Al3Ga2Sb3As2 (R3m)

Al3Ga2Sb3As2 was derived from In3Ga2P3As2 (R3m; itself made from InP by substitution) by replacing In by Al, then replacing P by Sb.

How was it computed?
Structure relaxed by PBEsol in the program VASP. Relaxed separately: the machine-learned potential PET-OMat-S and LAK (VASP).

Computing times, on virtual CPUs of a shared server
Method | k-points | One run
PBEsol (VASP) | 7×7×7 | 2.8 min on 6 CPUs
LAK (VASP) | 7×7×7 | 9.3 min on 16 CPUs
PET-OMat-S | n/a | under 1 s on 1 CPU
One run is the wall time to compute the 10-atom cell from scratch, at fixed geometry with those k-points, plus any analysis of its bands, orbitals and charges, which differs between methods.

Where are the atoms?
Trigonal, R3m (No. 160, hexagonal axes), with a = 4.220 Å, c = 51.627 Å
Sb 3a (0, 0, 0.9499), 3a (0, 0, 0.5473), 3a (0, 0, 0.3535)
Ga 3a (0, 0, 0.5983), 3a (0, 0, 0.4049)
As 3a (0, 0, 0.1474), 3a (0, 0, 0.7523)
Al 3a (0, 0, 0.0016), 3a (0, 0, 0.1951), 3a (0, 0, 0.8000)

What does the calculation predict?
Method | Band gap (eV) | Formation energy (eV/atom) | Volume per atom (Å³) | Bulk modulus (GPa)
PBEsol | 0.00 | −0.187 | 26.54 | n/a
PET-OMat-S | n/a | −0.223 | 27.53 | 52
LAK | 0.14 | n/a | 27.85 | n/a

It has no band gap in PBEsol.

What is known of its stability?
At 0 K, PET-OMat-S finds no imaginary vibration in a supercell of 40 atoms.